Orthorhombic GeTiSe4 from first principles

This crystal was modelled from ZrTiO4 (Cmmm; itself made from TiO2 by substitution) by replacing Zr by Ge, then replacing O by Se.

Structure relaxed by PBE in the program VASP. Relaxed separately: the machine-learned potential SevenNet-0, LAK (VASP) and BLYP (Quantum ESPRESSO).

Computing times, on virtual CPUs of a shared server
Method | k-points | One run
PBE (VASP) | 6×6×10 | not given
BLYP (Quantum ESPRESSO) | 6×6×10 | 1.9 min on 8 CPUs
LAK (VASP) | 6×6×10 | not given
HSE06 (VASP) | 4×4×6 | not given
SevenNet-0 | n/a | under 1 s on 1 CPU
One run is the wall time to compute the 6-atom cell from scratch, at fixed geometry with those k-points, plus any analysis of its bands, orbitals and charges, which differs between methods.

A machine-learned potential finds that this structure, once disturbed, distorts and gains at least 74 meV per atom. The density of states is a broadened average over interpolated bands, and can be 20% or more from the value at the Fermi level itself.

Formation energy (eV/atom): PBE gives −0.450, SevenNet-0 gives −0.522, LAK gives −0.441
Volume per atom (Å³): PBE gives 23.78, SevenNet-0 gives 24.12, LAK gives 24.17, BLYP gives 25.77
Density of states at E_F (states/eV per atom): PBE gives 0.42, LAK gives 0.25, BLYP gives 0.63

It has no band gap in PBE, and the states at the Fermi level are mainly Se p.

At 0 K, SevenNet-0 finds it unstable, with imaginary vibration at the zone centre (down to 72i cm⁻¹).

Orthorhombic, Cmmm (No. 65), with a = 8.553 Å, b = 8.786 Å, c = 3.797 Å
Se 4h (0.302, 0, 1/2), 4i (0, 0.192, 0)
Ti 2d (0, 0, 1/2)
Ge 2b (0, 1/2, 0)